Relaxed structures: AgCuIn2Bi2

In AgCuIn2Bi2, every Cu atom was replaced by Pd or Au. Each began in the structure of AgCuIn2Bi2, and the atoms and the lattice relaxed within its symmetry.

AgCuIn2Bi2 (F222), relaxed in optB88-vdW (VASP):
{"group": "F222", "cell": {"a": 5.623, "b": 10.089, "c": 10.332}, "sites": [["Ag", "4b", 0, 0, 0.5], ["Bi", "8i", 0.25, 0.0904, 0.25], ["Cu", "4a", 0, 0, 0], ["In", "8h", 0.25, 0.25, 0.5875]]}

AgCuIn2Bi2 (F222), relaxed in r2SCAN+SOC (our DFT code):
{"group": "F222", "cell": {"a": 5.618, "b": 9.884, "c": 10.332}, "sites": [["Ag", "4b", 0, 0, 0.5], ["Bi", "8i", 0.25, 0.0889, 0.25], ["Cu", "4a", 0, 0, 0], ["In", "8h", 0.25, 0.25, 0.5813]]}

AgCuIn2Bi2 (F222), relaxed in MS0 (VASP):
{"group": "F222", "cell": {"a": 5.557, "b": 9.744, "c": 10.126}, "sites": [["Ag", "4b", 0, 0, 0.5], ["Bi", "8i", 0.25, 0.0885, 0.25], ["Cu", "4a", 0, 0, 0], ["In", "8h", 0.25, 0.25, 0.5861]]}

AgCuIn2Bi2 (F222), relaxed in HSE06 (our DFT code) (doubtful: it relaxed to a cell whose proportions differ from the given one's by over 8%):
{"group": "F222", "cell": {"a": 5.518, "b": 9.982, "c": 10.401}, "sites": [["Ag", "4b", 0, 0, 0.5], ["Bi", "8h", 0.25, 0.25, 0.5957], ["Cu", "4a", 0, 0, 0], ["In", "8i", 0.25, 0.0885, 0.25]]}

AgCuIn2Bi2 (F222), relaxed in vdW-DF-C09 (SIESTA):
{"group": "F222", "cell": {"a": 5.603, "b": 9.932, "c": 10.16}, "sites": [["Ag", "4b", 0, 0, 0.5], ["Bi", "8i", 0.25, 0.0898, 0.25], ["Cu", "4a", 0, 0, 0], ["In", "8h", 0.25, 0.25, 0.5859]]}

AgPdIn2Bi2 (F222), relaxed in PBEsol (our DFT code):
{"group": "F222", "cell": {"a": 5.728, "b": 9.737, "c": 9.837}, "sites": [["Ag", "4b", 0, 0, 0.5], ["Bi", "8i", 0.25, 0.088, 0.25], ["In", "8h", 0.25, 0.25, 0.5902], ["Pd", "4a", 0, 0, 0]]}

AgPdIn2Bi2 (F222), relaxed in r2SCAN+SOC (our DFT code):
{"group": "F222", "cell": {"a": 5.809, "b": 9.879, "c": 9.962}, "sites": [["Ag", "4b", 0, 0, 0.5], ["Bi", "8i", 0.25, 0.0885, 0.25], ["In", "8h", 0.25, 0.25, 0.5901], ["Pd", "4a", 0, 0, 0]]}

AgPdIn2Bi2 (F222), relaxed in MS0 (VASP):
{"group": "F222", "cell": {"a": 5.74, "b": 9.748, "c": 9.814}, "sites": [["Ag", "4b", 0, 0, 0.5], ["Bi", "8i", 0.25, 0.088, 0.25], ["In", "8h", 0.25, 0.25, 0.5899], ["Pd", "4a", 0, 0, 0]]}

AgPdIn2Bi2 (F222), relaxed in HSE06 (our DFT code):
{"group": "F222", "cell": {"a": 5.81, "b": 9.795, "c": 9.967}, "sites": [["Ag", "4b", 0, 0, 0.5], ["Bi", "8h", 0.25, 0.25, 0.5901], ["In", "8i", 0.25, 0.0904, 0.25], ["Pd", "4a", 0, 0, 0]]}

AgAuIn2Bi2 (F222), unstable to distortion according to a learned potential, relaxed in PBEsol (our DFT code):
{"group": "F222", "cell": {"a": 5.634, "b": 9.832, "c": 10.43}, "sites": [["Ag", "4b", 0, 0, 0.5], ["Au", "4a", 0, 0, 0], ["Bi", "8i", 0.25, 0.0896, 0.25], ["In", "8h", 0.25, 0.25, 0.5919]]}

AgAuIn2Bi2 (F222), unstable to distortion according to a learned potential, relaxed in optB88-vdW (VASP):
{"group": "F222", "cell": {"a": 5.71, "b": 10.123, "c": 10.672}, "sites": [["Ag", "4b", 0, 0, 0.5], ["Au", "4a", 0, 0, 0], ["Bi", "8i", 0.25, 0.0913, 0.25], ["In", "8h", 0.25, 0.25, 0.5928]]}

AgAuIn2Bi2 (F222), unstable to distortion according to a learned potential, relaxed in r2SCAN+SOC (our DFT code):
{"group": "F222", "cell": {"a": 5.672, "b": 9.934, "c": 10.719}, "sites": [["Ag", "4b", 0, 0, 0.5], ["Au", "4a", 0, 0, 0], ["Bi", "8i", 0.25, 0.0907, 0.25], ["In", "8h", 0.25, 0.25, 0.5892]]}

AgAuIn2Bi2 (F222), unstable to distortion according to a learned potential, relaxed in MS0 (VASP):
{"group": "F222", "cell": {"a": 5.627, "b": 9.8, "c": 10.45}, "sites": [["Ag", "4b", 0, 0, 0.5], ["Au", "4a", 0, 0, 0], ["Bi", "8i", 0.25, 0.0893, 0.25], ["In", "8h", 0.25, 0.25, 0.5909]]}

AgAuIn2Bi2 (F222), unstable to distortion according to a learned potential, relaxed in HSE06 (our DFT code) (doubtful: it relaxed to a cell whose proportions differ from the given one's by over 8%):
{"group": "F222", "cell": {"a": 5.733, "b": 10.154, "c": 10.328}, "sites": [["Ag", "4b", 0, 0, 0.5], ["Au", "4a", 0, 0, 0], ["Bi", "8h", 0.25, 0.25, 0.5946], ["In", "8i", 0.25, 0.0927, 0.25]]}

AgAuIn2Bi2 (F222), unstable to distortion according to a learned potential, relaxed in vdW-DF-C09 (SIESTA):
{"group": "F222", "cell": {"a": 5.69, "b": 9.993, "c": 10.467}, "sites": [["Ag", "4b", 0, 0, 0.5], ["Au", "4a", 0, 0, 0], ["Bi", "8i", 0.25, 0.0911, 0.25], ["In", "8h", 0.25, 0.25, 0.5916]]}
